Relaxed structures: FeCo11

In FeCo11, one Co atom in 33 (site 4 of 4) was replaced by C or Mn. All runs used one cell of 36 atoms, in which the atoms and the lattice relaxed.

FeCo11 (C2), spin-polarized, relaxed in r2SCAN:
{"group": "C2", "cell": {"a": 7.402, "b": 4.273, "c": 8.483, "beta": 106.8}, "sites": [["Co", "2b", 0, 0.5, 0.5], ["Co", "4c", 0.0837, 0.1675, 0.7472], ["Co", "4c", 0.0847, 0.6642, 0.2529], ["Co", "4c", 0.166, 0, 0.498], ["Co", "4c", 0.1664, 0.4999, 0.9992], ["Co", "4c", 0.2479, 0.6685, 0.7471], ["Fe", "2a", 0, 0.9998, 0]]}

FeCo11 (C2), spin-polarized, relaxed in PBEsol:
{"group": "C2", "cell": {"a": 7.376, "b": 4.262, "c": 8.351, "beta": 107.14}, "sites": [["Co", "2b", 0, 0.4997, 0.5], ["Co", "4c", 0.084, 0.1678, 0.7484], ["Co", "4c", 0.0841, 0.6648, 0.2516], ["Co", "4c", 0.1659, 0.9997, 0.4976], ["Co", "4c", 0.1664, 0.4997, 0.9991], ["Co", "4c", 0.2485, 0.6684, 0.7484], ["Fe", "2a", 0, 0.9995, 0]]}

C substituting for Co (site 4 of 4) in FeCo11 (C2), 1 in 33, spin-polarized, relaxed in r2SCAN:
36
Lattice="0.0003 7.4334 0.0037 6.4393 3.7169 0.0037 -2.1487 -1.2427 -8.1293" pbc="T T T"
Fe -0.015 2.442 -8.101
Co 2.125 3.663 -8.052
Co -0.035 4.908 -8.106
Co 4.27 4.905 -8.116
Fe 2.098 6.131 -8.104
Co -0.023 7.377 -8.106
Co 4.258 7.394 -8.078
Co 2.114 8.62 -8.101
Fe 4.258 9.873 -8.084
Co -0.726 1.141 -6.114
Co 1.442 2.436 -6.08
Co -0.741 3.697 -6.064
Co 1.399 4.904 -6.085
Co 3.523 6.142 -6.118
Co -0.715 6.151 -6.094
Co 1.409 7.403 -6.087
Co 3.541 8.644 -6.088
Co 3.544 3.675 -6.025
C 4.897 5.984 -4.926
Co 0.025 2.456 -3.995
Co 4.271 2.466 -4.034
Co 2.16 3.696 -4.007
Co 0 4.956 -4.007
Co 2.132 6.174 -4.033
Co -0.026 7.414 -4
Co 4.259 7.426 -3.977
Co 2.137 8.65 -4.019
Co 3.591 3.701 -2.08
Co 1.415 4.942 -2.051
Co 5.685 4.949 -2.05
Co 3.558 6.129 -2.053
Co 1.42 7.41 -2.053
Co 1.432 2.452 -2.039
Co 5.726 7.441 -2.044
Co 3.564 8.662 -2.038
Co 5.713 9.887 -2.025

C substituting for Co (site 4 of 4) in FeCo11 (C2), 1 in 33, spin-polarized, relaxed in PBEsol:
36
Lattice="-0.0032 7.3763 0.009 6.3971 3.6853 0.0113 -2.1408 -1.2381 -7.99" pbc="T T T"
Co -0.034 4.871 -7.97
Fe 2.085 6.089 -7.975
Co -0.028 7.318 -7.972
Co 4.232 7.344 -7.96
Co 2.099 8.565 -7.962
Fe 4.225 9.805 -7.951
Co 2.112 3.645 -7.922
Co -0.716 1.14 -6.006
Co 1.416 2.415 -5.953
Co -0.741 3.657 -5.96
Co 1.385 4.868 -5.953
Co -0.73 6.103 -5.953
Co 3.486 6.099 -6.005
Co 1.387 7.333 -5.955
Co 3.51 8.575 -5.954
Co 3.522 3.654 -5.92
C 4.852 5.937 -4.838
Co -0.014 4.899 -3.963
Co 2.104 6.114 -3.978
Co 2.117 8.57 -3.962
Co 4.235 9.806 -3.973
Co 0.018 2.421 -3.938
Co 2.131 3.654 -3.947
Co -0.018 7.34 -3.947
Co 4.223 7.363 -3.899
Co 1.415 2.421 -1.978
Co 3.564 3.676 -2.013
Co 1.399 4.893 -1.994
Co 5.65 4.895 -1.971
Co 3.528 6.084 -1.976
Co 1.405 7.341 -1.986
Co 5.68 7.362 -1.969
Co 3.526 8.59 -1.97
Co 5.661 9.801 -1.974
Fe 2.137 3.655 0.003
Co 6.378 6.106 0.007

Mn substituting for Co (site 4 of 4) in FeCo11 (C2), 1 in 33, spin-polarized, relaxed in r2SCAN:
36
Lattice="0.0047 7.407 -0.002 6.4216 3.7075 -0.0041 -2.1367 -1.2336 -8.1743" pbc="T T T"
Co -0.002 4.941 -8.168
Co 2.152 8.633 -8.175
Co 2.137 3.702 -8.149
Co -0.702 1.23 -6.174
Co 3.558 3.708 -6.172
Co 3.575 6.197 -6.176
Co 1.44 2.464 -6.111
Co -0.718 3.702 -6.089
Co 1.433 4.938 -6.085
Co -0.706 6.182 -6.084
Co 1.433 7.42 -6.111
Co 3.566 8.64 -6.113
Co 0.039 2.48 -4.084
Co 2.118 3.68 -4.094
Co 0.007 4.936 -4.089
Mn 4.284 4.942 -4.091
Co 2.121 6.196 -4.094
Co 0.04 7.399 -4.088
Co 4.281 7.443 -4.088
Co 2.149 8.64 -4.091
Co 4.279 9.846 -4.094
Co 1.431 2.459 -2.068
Co 1.438 4.947 -2.09
Co 1.441 7.413 -2.07
Co 5.713 7.409 -2.097
Co 3.564 8.65 -2.071
Co 5.706 9.884 -2.098
Co 3.571 3.696 -2.004
Co 5.716 4.954 -2.011
Co 3.553 6.184 -2.006
Co 0.011 2.474 -0.03
Fe 2.141 3.707 -0.002
Fe 6.416 3.717 -0.004
Co 0.007 4.946 -0.01
Fe 4.296 7.388 -0.004
Co 2.154 8.634 -0.007

Mn substituting for Co (site 4 of 4) in FeCo11 (C2), 1 in 33, spin-polarized, relaxed in PBEsol (doubtful):
36
Lattice="0.0005 7.3798 0.0006 6.3919 3.6904 0.0011 -2.1317 -1.2307 -7.9552" pbc="T T T"
Co 2.129 1.229 -7.953
Co 2.129 3.689 -7.949
Co -0.71 1.218 -5.954
Co 1.426 2.46 -5.954
Co -0.716 3.696 -5.95
Co 3.54 3.694 -5.952
Co 1.416 4.91 -5.95
Co -0.702 6.15 -5.952
Co 3.56 6.156 -5.951
Co 1.416 7.384 -5.954
Co 3.549 8.604 -5.952
Co 0.005 0.002 -3.956
Co 2.13 1.229 -3.977
Co 0.004 2.457 -3.998
Co 4.256 2.457 -3.998
Co 2.13 3.684 -3.956
Co 0 4.92 -3.977
Mn 4.261 4.92 -3.976
Co 2.13 6.155 -3.998
Co 4.256 7.383 -3.955
Co 1.417 2.454 -2
Co 3.56 3.684 -2
Co 1.417 4.928 -2.004
Co 5.682 4.931 -2.001
Co 3.541 6.145 -2.001
Co 1.427 7.379 -2.001
Co 5.691 7.379 -2.003
Co 3.55 8.615 -1.999
Co 5.677 9.832 -2.001
Co 2.131 1.231 -0.001
Co 0.001 2.461 -0.005
Fe 2.13 3.691 0.001
Fe 6.388 3.696 0.001
Co 2.13 6.152 0.001
Fe 4.264 7.375 0.001
Co 6.392 8.612 0.002
